Crystal record: CrMoSi4C6 (P3m1)

CrMoSi4C6 was derived from WMoSi4C6 (P3m1; itself made from SiC by substitution) by replacing W by Cr.

How was it computed?
r2SCAN: meta-GGA DFT (our DFT code), gave the structure
HSE06: hybrid DFT (our DFT code), relaxed for itself
PBEsol: plane-wave DFT (our DFT code), relaxed for itself

Computing times, on virtual CPUs of a shared AMD EPYC server
Method | k-points | One run
r2SCAN (our DFT code) | 11×11×2 | 1.9 min on 1 CPU
PBEsol (our DFT code) | 11×11×2 | 53 s on 1 CPU
r2SCAN+SOC (VASP) | 11×11×2 | not given
TM (VASP) | 11×11×2 | not given
LAK (VASP) | 11×11×2 | not given
HSE06 (our DFT code) | 10×10×2 | 2 min on 6 CPUs
HSE12s (our DFT code) | 10×10×2 | 2.8 min on 6 CPUs
One run is the wall time to compute the 12-atom cell from scratch, at fixed geometry with those k-points, plus any analysis of its bands, orbitals and charges, which differs between methods.

r2SCAN tends to overstate a metal's moments. The formation energy's elemental references include diamond-cubic C. HSE06 tends to make a metal's bands too wide and its moments too large, so a GGA is often nearer to measurement. Bulk CrMoSi4C6 was computed with parallel spins. At its relaxed geometry under PBEsol, the lower of two antiparallel starts ends within 15 meV per magnetic atom, so the true order is left open.

Where are the atoms?
The crystal is trigonal (P3m1). Its primitive cell in POSCAR format:
CrMoSi4C6
1.0
3.0982 0 0
-1.5491 2.6831 0
0 0 15.7945
C Si Mo Cr
6 4 1 1
Direct
0.3333 0.6667 0.8797
0.3333 0.6667 0.3699
0.6667 0.3333 0.7214
0 0 0.2109
0 0 0.5291
0.6667 0.3333 0.0379
0.6667 0.3333 0.8428
0 0 0.3315
0.3333 0.6667 0.4916
0.3333 0.6667 0.0024
0 0 0.6633
0.6667 0.3333 0.1656

What does the calculation predict?
Property | r2SCAN | HSE06 | PBEsol
Formation energy (eV/atom) | 0.000 | 0.109 | 0.098
Spin moment per atom (μB) | 0.17 | 0.17 | 0.16
Volume per atom (Å³) | 10.94 | 10.87 | 10.83
Bulk modulus (GPa) | n/a | n/a | 215

It has no band gap in r2SCAN, and the states at the Fermi level are mainly Mo d and C p. It has none in HSE06 or HSE12s either.

What is known of its stability?
At 0 K, r2SCAN finds no imaginary vibration at the zone centre.